Relaxed structures: CuGaW2O8

A uniaxial stress strained CuGaW2O8 along [001]. Positive strain is tensile. Indices refer to the conventional cell of the ordered crystal (P2). The atoms and the rest of the lattice relaxed, so that the only stress is the imposed one.

CuGaW2O8 (P2), relaxed in r2SCAN+D3(BJ):
{"group": "P2", "cell": {"a": 4.595, "b": 5.629, "c": 4.915, "beta": 90.55}, "sites": [["Cu", "1d", 0.5, 0.6752, 0.5], ["Ga", "1c", 0.5, 0.3372, 0], ["O", "2e", 0.2075, 0.8955, 0.6826], ["O", "2e", 0.2353, 0.1171, 0.1785], ["O", "2e", 0.2593, 0.3707, 0.667], ["O", "2e", 0.2623, 0.6136, 0.1431], ["W", "1a", 0, 0.8178, 0], ["W", "1b", 0, 0.1762, 0.5]]}

CuGaW2O8 (P2), -1.2% uniaxial strain along [001], relaxed in r2SCAN:
{"group": "P2", "cell": {"a": 4.628, "b": 5.674, "c": 4.866, "beta": 90.56}, "sites": [["Cu", "1d", 0.5, 0.6784, 0.5], ["Ga", "1c", 0.5, 0.336, 0], ["O", "2e", 0.2065, 0.8968, 0.6823], ["O", "2e", 0.235, 0.1164, 0.1785], ["O", "2e", 0.2587, 0.3697, 0.6678], ["O", "2e", 0.2617, 0.6136, 0.1441], ["W", "1a", 0, 0.8157, 0], ["W", "1b", 0, 0.1771, 0.5]]}

CuGaW2O8 (P2), -1.2% uniaxial strain along [001], relaxed in PBEsol:
{"group": "P2", "cell": {"a": 4.618, "b": 5.659, "c": 4.864, "beta": 90.64}, "sites": [["Cu", "1d", 0.5, 0.6756, 0.5], ["Ga", "1c", 0.5, 0.3374, 0], ["O", "2e", 0.2092, 0.8957, 0.6804], ["O", "2e", 0.2337, 0.1153, 0.1769], ["O", "2e", 0.2596, 0.3708, 0.6665], ["O", "2e", 0.2627, 0.6149, 0.146], ["W", "1a", 0, 0.8186, 0], ["W", "1b", 0, 0.1749, 0.5]]}

CuGaW2O8 (P2), -1.2% uniaxial strain along [001], relaxed in r2SCAN+D3(BJ):
{"group": "P2", "cell": {"a": 4.614, "b": 5.653, "c": 4.855, "beta": 90.48}, "sites": [["Cu", "1d", 0.5, 0.6776, 0.5], ["Ga", "1c", 0.5, 0.3363, 0], ["O", "2e", 0.2078, 0.8968, 0.6818], ["O", "2e", 0.2355, 0.1159, 0.178], ["O", "2e", 0.259, 0.3709, 0.6676], ["O", "2e", 0.2617, 0.6129, 0.1448], ["W", "1a", 0, 0.8158, 0], ["W", "1b", 0, 0.1775, 0.5]]}

CuGaW2O8 (P2), -2.4% uniaxial strain along [001], relaxed in r2SCAN:
{"group": "P2", "cell": {"a": 4.647, "b": 5.701, "c": 4.807, "beta": 90.49}, "sites": [["Cu", "1d", 0.5, 0.681, 0.5], ["Ga", "1c", 0.5, 0.335, 0], ["O", "2e", 0.2066, 0.8981, 0.6816], ["O", "2e", 0.2351, 0.1153, 0.178], ["O", "2e", 0.2585, 0.3698, 0.6684], ["O", "2e", 0.2611, 0.6129, 0.1458], ["W", "1a", 0, 0.8136, 0], ["W", "1b", 0, 0.1784, 0.5]]}

CuGaW2O8 (P2), -2.4% uniaxial strain along [001], relaxed in PBEsol:
{"group": "P2", "cell": {"a": 4.637, "b": 5.684, "c": 4.805, "beta": 90.57}, "sites": [["Cu", "1d", 0.5, 0.6783, 0.5], ["Ga", "1c", 0.5, 0.3363, 0], ["O", "2e", 0.2094, 0.8971, 0.6796], ["O", "2e", 0.2339, 0.114, 0.1762], ["O", "2e", 0.2594, 0.371, 0.6671], ["O", "2e", 0.262, 0.6142, 0.1475], ["W", "1a", 0, 0.8165, 0], ["W", "1b", 0, 0.1762, 0.5]]}

CuGaW2O8 (P2), -2.4% uniaxial strain along [001], relaxed in r2SCAN+D3(BJ):
{"group": "P2", "cell": {"a": 4.633, "b": 5.679, "c": 4.797, "beta": 90.4}, "sites": [["Cu", "1d", 0.5, 0.6801, 0.5], ["Ga", "1c", 0.5, 0.3353, 0], ["O", "2e", 0.2079, 0.8981, 0.681], ["O", "2e", 0.2356, 0.1147, 0.1774], ["O", "2e", 0.2588, 0.371, 0.6682], ["O", "2e", 0.261, 0.6121, 0.1464], ["W", "1a", 0, 0.8137, 0], ["W", "1b", 0, 0.1788, 0.5]]}

CuGaW2O8 (P2), -3.6% uniaxial strain along [001], relaxed in r2SCAN:
{"group": "P2", "cell": {"a": 4.667, "b": 5.729, "c": 4.748, "beta": 90.4}, "sites": [["Cu", "1d", 0.5, 0.6838, 0.5], ["Ga", "1c", 0.5, 0.3339, 0], ["O", "2e", 0.2067, 0.8993, 0.6808], ["O", "2e", 0.2354, 0.1142, 0.1774], ["O", "2e", 0.2582, 0.3698, 0.669], ["O", "2e", 0.2604, 0.6123, 0.1474], ["W", "1a", 0, 0.8115, 0], ["W", "1b", 0, 0.1796, 0.5]]}

CuGaW2O8 (P2), -3.6% uniaxial strain along [001], relaxed in PBEsol:
{"group": "P2", "cell": {"a": 4.657, "b": 5.711, "c": 4.746, "beta": 90.48}, "sites": [["Cu", "1d", 0.5, 0.6812, 0.5], ["Ga", "1c", 0.5, 0.3351, 0], ["O", "2e", 0.2096, 0.8985, 0.6787], ["O", "2e", 0.2341, 0.1128, 0.1755], ["O", "2e", 0.2591, 0.3711, 0.6675], ["O", "2e", 0.2614, 0.6135, 0.149], ["W", "1a", 0, 0.8144, 0], ["W", "1b", 0, 0.1776, 0.5]]}

CuGaW2O8 (P2), -3.6% uniaxial strain along [001], relaxed in r2SCAN+D3(BJ):
{"group": "P2", "cell": {"a": 4.653, "b": 5.706, "c": 4.738, "beta": 90.3}, "sites": [["Cu", "1d", 0.5, 0.6828, 0.5], ["Ga", "1c", 0.5, 0.3343, 0], ["O", "2e", 0.208, 0.8994, 0.6801], ["O", "2e", 0.2358, 0.1136, 0.1768], ["O", "2e", 0.2586, 0.3711, 0.6687], ["O", "2e", 0.2603, 0.6114, 0.1479], ["W", "1a", 0, 0.8116, 0], ["W", "1b", 0, 0.1802, 0.5]]}

CuGaW2O8 (P2), -3.6% uniaxial strain along [001], other dimensions held, relaxed in r2SCAN:
{"group": "P2", "cell": {"a": 4.61, "b": 5.649, "c": 4.748, "beta": 90.58}, "sites": [["Cu", "1d", 0.5, 0.6802, 0.5], ["Ga", "1c", 0.5, 0.3349, 0], ["O", "2e", 0.2107, 0.8987, 0.6806], ["O", "2e", 0.2367, 0.1132, 0.177], ["O", "2e", 0.2593, 0.3738, 0.6684], ["O", "2e", 0.2611, 0.6103, 0.1486], ["W", "1a", 0, 0.8133, 0], ["W", "1b", 0, 0.1796, 0.5]]}

CuGaW2O8 (P2), -3.6% uniaxial strain along [001], other dimensions held, relaxed in PBEsol:
{"group": "P2", "cell": {"a": 4.598, "b": 5.635, "c": 4.746, "beta": 90.65}, "sites": [["Cu", "1d", 0.5, 0.6779, 0.5], ["Ga", "1c", 0.5, 0.336, 0], ["O", "2e", 0.2136, 0.8979, 0.6788], ["O", "2e", 0.236, 0.112, 0.1755], ["O", "2e", 0.2599, 0.3751, 0.6672], ["O", "2e", 0.262, 0.6113, 0.1502], ["W", "1a", 0, 0.816, 0], ["W", "1b", 0, 0.1775, 0.5]]}

CuGaW2O8 (P2), -3.6% uniaxial strain along [001], other dimensions held, relaxed in r2SCAN+D3(BJ):
{"group": "P2", "cell": {"a": 4.595, "b": 5.629, "c": 4.738, "beta": 90.52}, "sites": [["Cu", "1d", 0.5, 0.6796, 0.5], ["Ga", "1c", 0.5, 0.3352, 0], ["O", "2e", 0.212, 0.8988, 0.6802], ["O", "2e", 0.2373, 0.1127, 0.1766], ["O", "2e", 0.2595, 0.3749, 0.6683], ["O", "2e", 0.261, 0.6096, 0.1493], ["W", "1a", 0, 0.8133, 0], ["W", "1b", 0, 0.1799, 0.5]]}
